Cu2FeGaSe4 (I-42m)

Cu2FeGaSe4 was built from Cu2MnGaSe4 (I-42m) by replacing Mn by Fe.

How was it computed?
Structure relaxed by PBEsol in the program VASP. Also run on that structure: r2SCAN (GPAW). Relaxed separately: the machine-learned potential MACE-MPA-0.

Computing times, on virtual CPUs of a shared Intel Xeon server
Method | k-points | One run
PBEsol (VASP) | 10×10×10 | not given
r2SCAN (GPAW) | 10×10×10 | 13 min on 8 CPUs
v2-sregTM (VASP) | 10×10×10 | not given
MACE-MPA-0 | n/a | under 1 s on 1 CPU
PBEsol+DMFT (w2dynamics) | 6×6×6 | not given
One run is the wall time to compute the 8-atom cell from scratch, at fixed geometry with those k-points, plus any analysis of its bands, orbitals and charges, which differs between methods. DMFT's k-points and times are for primitive cells, which can have fewer atoms, and one run covers its bands and all the iterations of its loop.

The density of states is a broadened average over interpolated bands, and can be 20% or more from the value at the Fermi level itself. Bulk Cu2FeGaSe4 was computed with parallel spins. At its relaxed geometry under PBEsol, one antiparallel start ends within 15 meV per magnetic atom, so the true order is left open.

What does the calculation predict?
Property | PBEsol | MACE-MPA-0 | r2SCAN
Formation energy (eV/atom) | −0.283 | −0.339 | n/a
Spin moment per atom (μB) | 0.49 | n/a | 0.54
Volume per atom (Å³) | 20.92 | 22.15 | n/a
Bulk modulus (GPa) | n/a | 62 | n/a
Density of states at E_F (states/eV per atom) | 0.55 | n/a | 0.36

It has no band gap in PBEsol. Dynamical mean-field theory (PBEsol+DMFT in w2dynamics; U = 6.6 eV and J = 0.82 eV on Fe d; a static U of 3 eV on Se p) describes the paramagnet at 600 K. Such results depend on U and J, and some true Mott insulators stay metals. The paramagnet is a bad metal, in which d electrons of Fe scatter too strongly to form quasiparticles, so it has no mass enhancement. It has unscreened d moments of up to 3.1 μB.

What is known of its stability?
At 0 K, MACE-MPA-0 finds no imaginary vibration in a supercell of 64 atoms.

Where are the atoms?
The crystal is tetragonal (I-42m). Its primitive cell in extended XYZ format, in Å:
8
Lattice="-2.764 2.764 5.4757 2.764 -2.764 5.4757 2.764 2.764 -5.4757" pbc="T T T"
Fe 0 0 0
Cu 2.764 0 2.738
Cu 0 2.764 2.738
Ga 0 0 5.476
Se 1.416 -1.416 4.078
Se 1.348 1.348 1.398
Se -1.416 1.416 4.078
Se 1.416 1.416 6.874